Relaxed structures: W2Mo2SeTe7

Shear strain was applied to W2Mo2SeTe7 between [010] and [001]. The strain is the decrease of the right angle between them, in hundredths of a radian. Indices refer to the conventional cell of the ordered crystal (Pm). Only the atoms relaxed in the strained cells.

W2Mo2SeTe7 (Pm), +2.25% shear strain between [010] and [001], relaxed in r2SCAN+rVV10:
12
Lattice="-0.0015 -0.1406 6.2274 3.4727 0.0399 0 0.1559 14.1602 -0.0029" pbc="T T T"
W 0.01 0.286 0.321
Te 1.727 2.27 0.989
Te 0.081 5.662 1.167
Te 0.184 12.262 1.92
Te 1.794 8.575 2.148
W 1.744 0.081 2.609
Mo 3.543 6.985 3.648
Se 3.468 1.392 4.11
Te 1.829 4.98 4.234
Te 1.913 12.75 5
Te 3.522 9.118 5.307
Mo 1.805 7.12 5.894

W2Mo2SeTe7 (Pm), +2.25% shear strain between [010] and [001], relaxed in rVV10:
12
Lattice="-0.0016 -0.1385 6.3215 3.5349 0.0398 0 0.1587 14.112 0.0008" pbc="T T T"
W 0.01 0.292 0.335
Te 1.759 2.309 1.003
Te 0.082 5.625 1.181
Te 0.186 12.176 1.958
Te 1.827 8.567 2.184
W 1.775 0.08 2.645
Mo 3.607 6.953 3.709
Se 3.531 1.417 4.172
Te 1.862 4.915 4.302
Te 1.945 12.682 5.088
Te 3.586 9.13 5.38
Mo 1.838 7.1 5.975

W2Mo2SeTe7 (Pm), +4.5% shear strain between [010] and [001], relaxed in r2SCAN+rVV10:
12
Lattice="-0.0031 -0.1406 6.2274 3.4727 0.0798 0 0.3118 14.1602 -0.0029" pbc="T T T"
W 0.027 0.293 0.255
Te 1.725 2.295 0.925
Te 0.155 5.657 1.235
Te 0.377 12.271 1.855
Te 1.842 8.587 2.215
W 1.761 0.108 2.543
Mo 3.606 7.019 3.715
Se 3.472 1.437 4.044
Te 1.914 4.995 4.295
Te 2.098 12.777 4.933
Te 3.562 9.149 5.374
Mo 1.866 7.132 5.96

W2Mo2SeTe7 (Pm), +4.5% shear strain between [010] and [001], relaxed in rVV10:
12
Lattice="-0.0031 -0.1385 6.3215 3.5349 0.0796 0 0.3174 14.112 0.0008" pbc="T T T"
W 0.025 0.297 0.269
Te 1.755 2.333 0.94
Te 0.158 5.622 1.249
Te 0.379 12.184 1.893
Te 1.88 8.581 2.25
W 1.789 0.106 2.58
Mo 3.674 6.988 3.776
Se 3.532 1.46 4.106
Te 1.95 4.931 4.362
Te 2.13 12.708 5.021
Te 3.631 9.162 5.447
Mo 1.902 7.114 6.041

W2Mo2SeTe7 (Pm), +6.75% shear strain between [010] and [001], relaxed in r2SCAN+rVV10:
12
Lattice="-0.0046 -0.1406 6.2274 3.4727 0.1198 0 0.4677 14.1602 -0.0029" pbc="T T T"
W 0.085 0.322 0.176
Te 1.762 2.34 0.853
Te 0.19 5.633 1.314
Te 0.614 12.302 1.776
Te 1.848 8.578 2.292
W 1.82 0.155 2.467
Mo 3.627 7.033 3.792
Se 3.516 1.501 3.968
Te 1.958 4.991 4.364
Te 2.326 12.826 4.854
Te 3.559 9.157 5.456
Mo 1.885 7.121 6.037

W2Mo2SeTe7 (Pm), +6.75% shear strain between [010] and [001], relaxed in rVV10:
12
Lattice="-0.0047 -0.1385 6.3215 3.5349 0.1193 0 0.4761 14.112 0.0008" pbc="T T T"
W 0.078 0.322 0.193
Te 1.788 2.372 0.87
Te 0.199 5.603 1.326
Te 0.614 12.21 1.818
Te 1.893 8.576 2.326
W 1.843 0.148 2.505
Mo 3.702 7.007 3.851
Se 3.572 1.519 4.032
Te 2.001 4.932 4.427
Te 2.355 12.752 4.944
Te 3.634 9.175 5.527
Mo 1.927 7.107 6.115
